Relaxed structures: Mn2GaAl

In Mn2GaAl, every Ga atom was replaced by Ge, In, Sn or Pb. Each began in the structure of Mn2GaAl, and the atoms and the lattice relaxed within its symmetry.

Mn2GaAl (P4/mmm), spin-polarized, unstable to distortion according to a learned potential, relaxed in PBEsol (our DFT code):
{"group": "P4/mmm", "cell": {"a": 2.963, "c": 5.625}, "sites": [["Al", "1d", 0.5, 0.5, 0.5], ["Ga", "1c", 0.5, 0.5, 0], ["Mn", "2g", 0, 0, 0.2432]]}

Mn2GaAl (P4/mmm), spin-polarized, unstable to distortion according to a learned potential, relaxed in optB86b-vdW (VASP):
{"group": "P4/mmm", "cell": {"a": 2.982, "c": 5.642}, "sites": [["Al", "1d", 0.5, 0.5, 0.5], ["Ga", "1c", 0.5, 0.5, 0], ["Mn", "2g", 0, 0, 0.2437]]}

Mn2GaAl (P4/mmm), spin-polarized, unstable to distortion according to a learned potential, relaxed in r2SCAN (VASP) (doubtful):
{"group": "P4/mmm", "cell": {"a": 3.076, "c": 5.915}, "sites": [["Al", "1d", 0.5, 0.5, 0.5], ["Ga", "1c", 0.5, 0.5, 0], ["Mn", "2g", 0, 0, 0.2492]]}

Mn2GeAl (P4/mmm), spin-polarized, relaxed in optB86b-vdW (VASP):
{"group": "P4/mmm", "cell": {"a": 2.941, "c": 5.748}, "sites": [["Al", "1d", 0.5, 0.5, 0.5], ["Ge", "1c", 0.5, 0.5, 0], ["Mn", "2g", 0, 0, 0.236]]}

Mn2InAl (P4/mmm), spin-polarized, relaxed in optB86b-vdW (VASP):
{"group": "P4/mmm", "cell": {"a": 2.835, "c": 7.299}, "sites": [["Al", "1d", 0.5, 0.5, 0.5], ["In", "1c", 0.5, 0.5, 0], ["Mn", "2g", 0, 0, 0.2763]]}

Mn2InAl (P4/mmm), spin-polarized, relaxed in r2SCAN (VASP) (doubtful):
{"group": "P4/mmm", "cell": {"a": 2.886, "c": 7.743}, "sites": [["Al", "1d", 0.5, 0.5, 0.5], ["In", "1c", 0.5, 0.5, 0], ["Mn", "2g", 0, 0, 0.2714]]}

Mn2SnAl (P4/mmm), spin-polarized, unstable to distortion according to a learned potential, relaxed in optB86b-vdW (VASP):
{"group": "P4/mmm", "cell": {"a": 3.218, "c": 5.675}, "sites": [["Al", "1d", 0.5, 0.5, 0.5], ["Mn", "2g", 0, 0, 0.2681], ["Sn", "1c", 0.5, 0.5, 0]]}

Mn2SnAl (P4/mmm), spin-polarized, unstable to distortion according to a learned potential, relaxed in r2SCAN (VASP) (doubtful):
{"group": "P4/mmm", "cell": {"a": 3.213, "c": 6.266}, "sites": [["Al", "1d", 0.5, 0.5, 0.5], ["Mn", "2g", 0, 0, 0.2789], ["Sn", "1c", 0.5, 0.5, 0]]}

Mn2PbAl (P4/mmm), spin-polarized, unstable to distortion according to a learned potential, relaxed in optB86b-vdW (VASP):
{"group": "P4/mmm", "cell": {"a": 2.976, "c": 7.581}, "sites": [["Al", "1d", 0.5, 0.5, 0.5], ["Mn", "2g", 0, 0, 0.2954], ["Pb", "1c", 0.5, 0.5, 0]]}

Mn2PbAl (P4/mmm), spin-polarized, unstable to distortion according to a learned potential, relaxed in r2SCAN (VASP) (doubtful):
{"group": "P4/mmm", "cell": {"a": 3.027, "c": 8.117}, "sites": [["Al", "1d", 0.5, 0.5, 0.5], ["Mn", "2g", 0, 0, 0.2947], ["Pb", "1c", 0.5, 0.5, 0]]}

Mn2PbAl (P4/mmm), held on the lattice of Mn2GaAl, spin-polarized, relaxed in PBEsol (our DFT code):
{"group": "P4/mmm", "cell": {"a": 2.963, "c": 5.625}, "sites": [["Al", "1d", 0.5, 0.5, 0.5], ["Mn", "2g", 0, 0, 0.2786], ["Pb", "1c", 0.5, 0.5, 0]]}

Mn2PbAl (P4/mmm), held on the lattice of Mn2GaAl, spin-polarized, relaxed in optB86b-vdW (VASP):
{"group": "P4/mmm", "cell": {"a": 2.982, "c": 5.642}, "sites": [["Al", "1d", 0.5, 0.5, 0.5], ["Mn", "2g", 0, 0, 0.2791], ["Pb", "1c", 0.5, 0.5, 0]]}

Mn2PbAl (P4/mmm), held on the lattice of Mn2GaAl, spin-polarized, relaxed in r2SCAN (VASP) (doubtful):
{"group": "P4/mmm", "cell": {"a": 3.076, "c": 5.915}, "sites": [["Al", "1d", 0.5, 0.5, 0.5], ["Mn", "2g", 0, 0, 0.2831], ["Pb", "1c", 0.5, 0.5, 0]]}
